Relaxed structures: Rb2HgSnTe4

In Rb2HgSnTe4, every Rb atom was replaced by K or Cs. Each began in the structure of Rb2HgSnTe4, and the atoms and the lattice relaxed within its symmetry.

Rb2HgSnTe4 (I-42m), relaxed in LDA (Quantum ESPRESSO):
{"group": "I-42m", "cell": {"a": 8.567, "c": 7.22}, "sites": [["Hg", "2a", 0, 0, 0], ["Rb", "4c", 0, 0.5, 0], ["Sn", "2b", 0, 0, 0.5], ["Te", "8i", 0.1779, 0.1779, 0.7412]]}

K2HgSnTe4 (I-42m), relaxed in PBEsol (VASP):
{"group": "I-42m", "cell": {"a": 8.542, "c": 7.265}, "sites": [["Hg", "2a", 0, 0, 0], ["K", "4c", 0, 0.5, 0], ["Sn", "2b", 0, 0, 0.5], ["Te", "8i", 0.18, 0.18, 0.7403]]}

K2HgSnTe4 (I-42m), relaxed in LDA (Quantum ESPRESSO):
{"group": "I-42m", "cell": {"a": 8.359, "c": 7.128}, "sites": [["Hg", "2a", 0, 0, 0], ["K", "4c", 0, 0.5, 0], ["Sn", "2b", 0, 0, 0.5], ["Te", "8i", 0.1841, 0.1841, 0.7413]]}

Cs2HgSnTe4 (I-42m), relaxed in LDA (Quantum ESPRESSO):
{"group": "I-42m", "cell": {"a": 8.829, "c": 7.348}, "sites": [["Cs", "4c", 0, 0.5, 0], ["Hg", "2a", 0, 0, 0], ["Sn", "2b", 0, 0, 0.5], ["Te", "8i", 0.1703, 0.1703, 0.741]]}

K2HgSnTe4 (I-42m), held on the lattice of Rb2HgSnTe4, relaxed in PBEsol (VASP):
{"group": "I-42m", "cell": {"a": 8.748, "c": 7.363}, "sites": [["Hg", "2a", 0, 0, 0], ["K", "4c", 0, 0.5, 0], ["Sn", "2b", 0, 0, 0.5], ["Te", "8i", 0.175, 0.175, 0.7393]]}

K2HgSnTe4 (I-42m), held on the lattice of Rb2HgSnTe4, relaxed in LDA (Quantum ESPRESSO):
{"group": "I-42m", "cell": {"a": 8.567, "c": 7.221}, "sites": [["Hg", "2a", 0, 0, 0], ["K", "4c", 0, 0.5, 0], ["Sn", "2b", 0, 0, 0.5], ["Te", "8i", 0.1791, 0.1791, 0.7404]]}
